Relaxed structures: Y2ScInN4

Shear strain was applied to Y2ScInN4 between [1-100] and [0001]. The strain is the decrease of the right angle between them, in hundredths of a radian. Only the atoms relaxed in the strained cells.

Y2ScInN4 (R3m), +0.75% shear strain between [1-100] and [0001], relaxed in PBEsol (VASP):
{"group": "Cm", "cell": {"a": 5.806, "b": 3.352, "c": 10.903, "beta": 99.79}, "sites": [["In", "2a", 0.2485, 0.5, 0.2442], ["N", "2a", 0.1236, 0, 0.3663], ["N", "2a", 0.1282, 0.5, 0.8876], ["N", "2a", 0.371, 0, 0.1173], ["N", "2a", 0.3751, 0.5, 0.6243], ["Sc", "2a", 0.0018, 0, 0.008], ["Y", "2a", 0.2528, 0, 0.7585], ["Y", "2a", 0.499, 0, 0.4937]]}

Y2ScInN4 (R3m), +1.5% shear strain between [1-100] and [0001], relaxed in PBEsol (VASP):
{"group": "Cm", "cell": {"a": 5.806, "b": 3.352, "c": 10.888, "beta": 99.38}, "sites": [["In", "2a", 0.2489, 0.5, 0.2442], ["N", "2a", 0.125, 0, 0.3664], ["N", "2a", 0.1273, 0.5, 0.8875], ["N", "2a", 0.3695, 0, 0.1173], ["N", "2a", 0.3754, 0.5, 0.6243], ["Sc", "2a", 0.0011, 0, 0.008], ["Y", "2a", 0.0001, 0.5, 0.4937], ["Y", "2a", 0.2527, 0, 0.7585]]}

Y2ScInN4 (R3m), +2.25% shear strain between [1-100] and [0001], relaxed in PBEsol (VASP):
{"group": "Cm", "cell": {"a": 5.806, "b": 3.352, "c": 10.875, "beta": 98.96}, "sites": [["In", "2a", 0.2493, 0.5, 0.2443], ["N", "2a", 0.1263, 0.5, 0.8875], ["N", "2a", 0.1263, 0, 0.3664], ["N", "2a", 0.3681, 0, 0.1172], ["N", "2a", 0.3756, 0.5, 0.6243], ["Sc", "2a", 0.0004, 0, 0.008], ["Y", "2a", 0.0012, 0.5, 0.4938], ["Y", "2a", 0.2527, 0, 0.7586]]}
